Relaxed structures: Nb3MoAl2C2

Films of Nb3MoAl2C2 with (11-20) faces were cut to different thicknesses. Each has the bulk's composition, and bare surfaces. The in-plane lattice was held at the bulk's, and all atoms relaxed.

The (11-20) surface of Nb3MoAl2C2 (P3m1), 4.6 Å film, relaxed in r2SCAN:
24
Lattice="13.7637 0 0 0 5.3515 0 0 0 16.0749" pbc="T T F"
C 0.021 0.873 6.529
C 6.907 0.937 6.524
Nb 12.634 2.563 6.526
Nb 5.767 4.605 6.484
Al 3.453 2.871 6.616
Nb 1.106 4.47 6.559
Al 10.249 4.282 6.662
Mo 8.083 2.62 6.838
Mo 8.076 0.042 8.037
Al 10.331 1.645 8.037
Nb 1.268 1.764 8.037
Nb 5.632 1.835 8.037
C 13.733 3.486 8.037
C 6.798 3.736 8.037
Al 3.475 5.334 8.037
Nb 12.529 5.289 8.037
Mo 8.083 2.62 9.236
Al 10.249 4.282 9.413
C 0.021 0.873 9.546
Nb 12.634 2.563 9.548
Al 3.453 2.871 9.458
Nb 1.106 4.47 9.516
C 6.907 0.937 9.551
Nb 5.767 4.605 9.591

The (11-20) surface of Nb3MoAl2C2 (P3m1), 4.6 Å film, relaxed in PBEsol:
24
Lattice="13.6748 0 0 0 5.3268 0 0 0 16.0749" pbc="T T F"
C 0.004 0.871 6.538
C 6.881 0.921 6.514
Nb 5.716 4.583 6.532
Nb 12.534 2.566 6.552
Al 3.434 2.808 6.619
Al 10.176 4.288 6.646
Nb 1.114 4.467 6.571
Mo 8.034 2.588 6.817
Al 3.431 0.002 8.037
Mo 8.035 0.033 8.037
Al 10.264 1.663 8.037
Nb 1.24 1.769 8.037
Nb 5.615 1.81 8.037
C 13.65 3.501 8.037
C 6.8 3.684 8.037
Nb 12.44 5.276 8.037
Mo 8.034 2.588 9.258
Al 10.176 4.288 9.429
C 0.004 0.871 9.537
Nb 12.534 2.566 9.523
Al 3.434 2.808 9.456
Nb 1.114 4.467 9.503
Nb 5.716 4.583 9.543
C 6.881 0.921 9.561

The (11-20) surface of Nb3MoAl2C2 (P3m1), 6.1 Å film, relaxed in r2SCAN:
32
Lattice="13.7637 0 0 0 5.3515 0 0 0 17.6123" pbc="T T F"
C 6.93 0.94 6.464
C 13.733 0.89 6.544
Nb 12.617 2.609 6.501
Nb 1.07 4.508 6.494
Nb 5.912 4.521 6.468
Mo 8.024 2.583 6.633
Al 10.225 4.22 6.832
Al 3.473 2.963 6.937
Al 3.463 0.128 7.79
Al 10.232 1.688 7.9
C 6.953 3.563 8.03
C 13.73 3.554 8.021
Nb 12.496 5.328 8.048
Nb 1.206 1.785 8.06
Nb 5.708 1.753 8.067
Mo 8.101 5.347 8.071
Mo 8.101 2.671 9.541
Nb 5.708 4.429 9.545
C 6.953 0.887 9.582
C 13.73 0.878 9.591
Nb 12.496 2.652 9.564
Nb 1.206 4.461 9.553
Al 10.232 4.364 9.712
Al 3.463 2.804 9.822
Al 3.473 0.288 10.676
Al 10.225 1.544 10.78
Mo 8.024 5.258 10.98
Nb 1.07 1.832 11.119
Nb 5.912 1.846 11.144
C 6.93 3.615 11.148
C 13.733 3.566 11.069
Nb 12.617 5.285 11.111

The (11-20) surface of Nb3MoAl2C2 (P3m1), 6.1 Å film, relaxed in PBEsol:
32
Lattice="13.6748 0 0 0 5.3268 0 0 0 17.6123" pbc="T T F"
C 6.915 0.924 6.462
C 13.647 0.879 6.532
Nb 12.516 2.585 6.543
Nb 1.103 4.499 6.519
Nb 5.776 4.554 6.52
Mo 7.994 2.568 6.671
Al 3.449 2.877 6.806
Al 10.163 4.247 6.796
Al 3.435 0.058 7.875
Al 10.179 1.692 7.925
Nb 1.203 1.775 8.041
Nb 5.67 1.764 8.043
C 13.664 3.542 8.024
C 6.888 3.572 8.019
Mo 8.034 0.005 8.067
Nb 12.439 5.298 8.051
Mo 8.034 2.668 9.545
C 6.888 0.909 9.593
C 13.664 0.878 9.588
Nb 12.439 2.635 9.561
Nb 1.203 4.438 9.571
Nb 5.67 4.427 9.569
Al 3.435 2.722 9.737
Al 10.179 4.355 9.687
Al 3.449 0.214 10.806
Al 10.163 1.584 10.816
Mo 7.994 5.231 10.941
Nb 1.103 1.836 11.093
Nb 5.776 1.89 11.092
C 13.647 3.543 11.08
Nb 12.516 5.248 11.069
C 6.915 3.588 11.15

The (11-20) surface of Nb3MoAl2C2 (P3m1), 7.7 Å film, relaxed in r2SCAN:
40
Lattice="13.7637 0 0 0 5.3515 0 0 0 19.1498" pbc="T T F"
C 7.027 0.911 6.431
C 13.732 0.89 6.453
Nb 12.391 2.464 6.65
Nb 1.278 4.641 6.62
Nb 5.677 4.684 6.593
Mo 8.202 2.501 6.744
Al 3.476 2.834 6.749
Al 10.238 4.347 6.74
C 6.95 3.589 7.933
C 13.737 3.56 7.905
Nb 1.204 1.795 7.977
Nb 5.72 1.794 7.979
Mo 8.069 5.349 8.047
Nb 12.517 5.333 7.991
Al 3.462 0.078 8.058
Al 10.238 1.686 8.13
C 6.907 0.896 9.575
C 13.761 0.886 9.575
Al 3.456 2.64 9.575
Mo 8.043 2.67 9.575
Nb 12.549 2.658 9.575
Nb 5.716 4.442 9.575
Al 10.225 4.396 9.575
Nb 1.188 4.451 9.575
Al 10.238 1.686 11.02
Al 3.462 0.078 11.092
Mo 8.069 5.349 11.102
Nb 1.204 1.795 11.173
Nb 5.72 1.794 11.171
C 6.95 3.589 11.217
C 13.737 3.56 11.245
Nb 12.517 5.333 11.159
Mo 8.202 2.501 12.406
Al 3.476 2.834 12.401
Al 10.238 4.347 12.409
Nb 12.391 2.464 12.5
Nb 1.278 4.641 12.529
Nb 5.677 4.684 12.556
C 7.027 0.911 12.719
C 13.732 0.89 12.697

The (11-20) surface of Nb3MoAl2C2 (P3m1), 7.7 Å film, relaxed in PBEsol:
40
Lattice="13.6748 0 0 0 5.3268 0 0 0 19.1498" pbc="T T F"
C 6.968 0.909 6.458
C 13.647 0.886 6.492
Nb 12.373 2.506 6.623
Nb 1.209 4.564 6.582
Nb 5.679 4.621 6.582
Mo 8.111 2.52 6.746
Al 3.453 2.813 6.708
Al 10.167 4.339 6.721
Al 3.43 0.037 8.009
Nb 1.203 1.786 7.99
Nb 5.672 1.786 7.99
C 13.656 3.541 7.952
C 6.898 3.578 7.977
Nb 12.441 5.301 8.011
Mo 8.019 0.008 8.068
Al 10.188 1.706 8.099
C 0.003 0.881 9.575
C 6.852 0.898 9.575
Al 3.433 2.624 9.575
Nb 12.473 2.648 9.575
Mo 7.996 2.66 9.575
Nb 1.185 4.425 9.575
Nb 5.666 4.427 9.575
Al 10.168 4.395 9.575
Al 3.43 0.037 11.141
Mo 8.019 0.008 11.082
Al 10.188 1.706 11.051
Nb 12.441 5.301 11.139
Nb 1.203 1.786 11.16
Nb 5.672 1.786 11.16
C 13.656 3.541 11.198
C 6.898 3.578 11.173
Mo 8.111 2.52 12.404
Al 3.453 2.813 12.442
Al 10.167 4.339 12.429
Nb 12.373 2.506 12.527
Nb 1.209 4.564 12.568
Nb 5.679 4.621 12.568
C 6.968 0.909 12.692
C 13.647 0.886 12.658
